Relaxed structures: MoB2

In MoB2, one Mo atom in 8 was replaced by Al, Sc or Y. All runs used one cell of 24 atoms, in which the atoms and the lattice relaxed.

MoB2 (P6/mmm), relaxed in optPBE-vdW (VASP):
{"group": "P6/mmm", "cell": {"a": 3.028, "c": 3.377}, "sites": [["B", "2d", "1/3", "2/3", 0.5], ["Mo", "1a", 0, 0, 0]]}

Al substituting for Mo in MoB2 (P6/mmm), 1 in 8, relaxed in r2SCAN (our DFT code):
{"group": "P6/mmm", "cell": {"a": 6.021, "c": 6.634}, "sites": [["Al", "1a", 0, 0, 0], ["B", "4h", "1/3", "2/3", 0.2493], ["B", "12o", 0.1655, 0.3309, 0.2471], ["Mo", "1b", 0, 0, 0.5], ["Mo", "3f", 0, 0.5, 0], ["Mo", "3g", 0, 0.5, 0.5]]}

Al substituting for Mo in MoB2 (P6/mmm), 1 in 8, relaxed in PBEsol (our DFT code):
{"group": "P6/mmm", "cell": {"a": 6.021, "c": 6.557}, "sites": [["Al", "1a", 0, 0, 0], ["B", "4h", "1/3", "2/3", 0.2495], ["B", "12o", 0.1655, 0.3311, 0.2471], ["Mo", "1b", 0, 0, 0.5], ["Mo", "3f", 0, 0.5, 0], ["Mo", "3g", 0, 0.5, 0.5]]}

Al substituting for Mo in MoB2 (P6/mmm), 1 in 8, relaxed in optPBE-vdW (VASP):
{"group": "P6/mmm", "cell": {"a": 6.043, "c": 6.738}, "sites": [["Al", "1a", 0, 0, 0], ["B", "4h", "1/3", "2/3", 0.2494], ["B", "12o", 0.1655, 0.3311, 0.247], ["Mo", "1b", 0, 0, 0.5], ["Mo", "3f", 0, 0.5, 0], ["Mo", "3g", 0, 0.5, 0.5]]}

Al substituting for Mo in MoB2 (P6/mmm), 1 in 8, relaxed in r2SCAN+SOC (our DFT code):
{"group": "P6/mmm", "cell": {"a": 6.023, "c": 6.631}, "sites": [["Al", "1a", 0, 0, 0], ["B", "4h", "1/3", "2/3", 0.2493], ["B", "12o", 0.1655, 0.3309, 0.2471], ["Mo", "1b", 0, 0, 0.5], ["Mo", "3f", 0, 0.5, 0], ["Mo", "3g", 0, 0.5, 0.5]]}

Sc substituting for Mo in MoB2 (P6/mmm), 1 in 8, relaxed in r2SCAN (our DFT code):
{"group": "P6/mmm", "cell": {"a": 6.065, "c": 6.637}, "sites": [["B", "4h", "1/3", "2/3", 0.2518], ["B", "12o", 0.1673, 0.3345, 0.2507], ["Mo", "1b", 0, 0, 0.5], ["Mo", "3f", 0, 0.5, 0], ["Mo", "3g", 0, 0.5, 0.5], ["Sc", "1a", 0, 0, 0]]}

Sc substituting for Mo in MoB2 (P6/mmm), 1 in 8, relaxed in PBEsol (our DFT code):
{"group": "P6/mmm", "cell": {"a": 6.063, "c": 6.547}, "sites": [["B", "4h", "1/3", "2/3", 0.2517], ["B", "12o", 0.1672, 0.3344, 0.2504], ["Mo", "1b", 0, 0, 0.5], ["Mo", "3f", 0, 0.5, 0], ["Mo", "3g", 0, 0.5, 0.5], ["Sc", "1a", 0, 0, 0]]}

Sc substituting for Mo in MoB2 (P6/mmm), 1 in 8, relaxed in optPBE-vdW (VASP):
{"group": "P6/mmm", "cell": {"a": 6.087, "c": 6.732}, "sites": [["B", "4h", "1/3", "2/3", 0.2517], ["B", "12o", 0.1673, 0.3346, 0.2504], ["Mo", "1b", 0, 0, 0.5], ["Mo", "3f", 0, 0.5, 0], ["Mo", "3g", 0, 0.5, 0.5], ["Sc", "1a", 0, 0, 0]]}

Sc substituting for Mo in MoB2 (P6/mmm), 1 in 8, relaxed in r2SCAN+SOC (our DFT code):
{"group": "P6/mmm", "cell": {"a": 6.067, "c": 6.63}, "sites": [["B", "4h", "1/3", "2/3", 0.2517], ["B", "12o", 0.1673, 0.3345, 0.2508], ["Mo", "1b", 0, 0, 0.5], ["Mo", "3f", 0, 0.5, 0], ["Mo", "3g", 0, 0.5, 0.5], ["Sc", "1a", 0, 0, 0]]}

Y substituting for Mo in MoB2 (P6/mmm), 1 in 8, relaxed in r2SCAN (our DFT code):
{"group": "P6/mmm", "cell": {"a": 6.09, "c": 6.756}, "sites": [["B", "4h", "1/3", "2/3", 0.253], ["B", "12o", 0.1689, 0.3377, 0.2567], ["Mo", "1b", 0, 0, 0.5], ["Mo", "3f", 0, 0.5, 0], ["Mo", "3g", 0, 0.5, 0.5], ["Y", "1a", 0, 0, 0]]}

Y substituting for Mo in MoB2 (P6/mmm), 1 in 8, relaxed in PBEsol (our DFT code):
{"group": "P6/mmm", "cell": {"a": 6.086, "c": 6.662}, "sites": [["B", "4h", "1/3", "2/3", 0.2527], ["B", "12o", 0.1688, 0.3376, 0.2562], ["Mo", "1b", 0, 0, 0.5], ["Mo", "3f", 0, 0.5, 0], ["Mo", "3g", 0, 0.5, 0.5], ["Y", "1a", 0, 0, 0]]}

Y substituting for Mo in MoB2 (P6/mmm), 1 in 8, relaxed in optPBE-vdW (VASP):
{"group": "P6/mmm", "cell": {"a": 6.114, "c": 6.841}, "sites": [["B", "4h", "1/3", "2/3", 0.2529], ["B", "12o", 0.1688, 0.3377, 0.2562], ["Mo", "1b", 0, 0, 0.5], ["Mo", "3f", 0, 0.5, 0], ["Mo", "3g", 0, 0.5, 0.5], ["Y", "1a", 0, 0, 0]]}

Y substituting for Mo in MoB2 (P6/mmm), 1 in 8, relaxed in r2SCAN+SOC (our DFT code):
{"group": "P6/mmm", "cell": {"a": 6.091, "c": 6.754}, "sites": [["B", "4h", "1/3", "2/3", 0.2529], ["B", "12o", 0.1689, 0.3377, 0.2567], ["Mo", "1b", 0, 0, 0.5], ["Mo", "3f", 0, 0.5, 0], ["Mo", "3g", 0, 0.5, 0.5], ["Y", "1a", 0, 0, 0]]}
